Relaxed structures: Li2ZnCdP2

The amount of Sn in Li2ZnCdP2 was varied, by putting it in place of one P atom in cells of 24 and 12 atoms. In each cell the atoms and the lattice relaxed.

Sn substituting for P in Li2ZnCdP2 (P-4m2), 12.5% Sn, spin-polarized, relaxed in PBE (VASP):
{"group": "Imm2", "cell": {"a": 8.484, "b": 8.555, "c": 12.047}, "sites": [["Cd", "4c", 0.2462, 0, 0.1301], ["Cd", "4c", 0.2488, 0.5, 0.1246], ["Li", "4c", 0.2304, 0, 0.8668], ["Li", "4c", 0.249, 0.5, 0.8755], ["Li", "4d", 0, 0.243, 0.6285], ["Li", "4d", 0, 0.2505, 0.1253], ["P", "2a", 0, 0, 0.4908], ["P", "2a", 0, 0, 0.994], ["P", "2b", 0, 0.5, 0.9913], ["P", "8e", 0.2496, 0.2495, 0.2591], ["Sn", "2b", 0, 0.5, 0.4869], ["Zn", "4d", 0, 0.2388, 0.3736], ["Zn", "4d", 0, 0.2523, 0.8759]]}

Sn substituting for P in Li2ZnCdP2 (P-4m2), 25% Sn, relaxed in PBE (VASP):
12
Lattice="4.3005 0 -4.267 4.3005 0 4.267 -4.3005 -6.1928 0" pbc="T T T"
Li 4.3 -1.653 -2.265
Cd 0 -4.599 -2.197
P 2.15 -2.989 -2.133
Li -2.204 -4.549 0
Li 2.204 -4.549 0
Zn 2.059 -1.576 0
Zn 6.542 -1.576 0
P 0 -0.106 0
Sn 4.3 -0.125 0
P 2.15 -2.989 2.133
Cd 0 -4.599 2.197
Li 4.3 -1.653 2.265
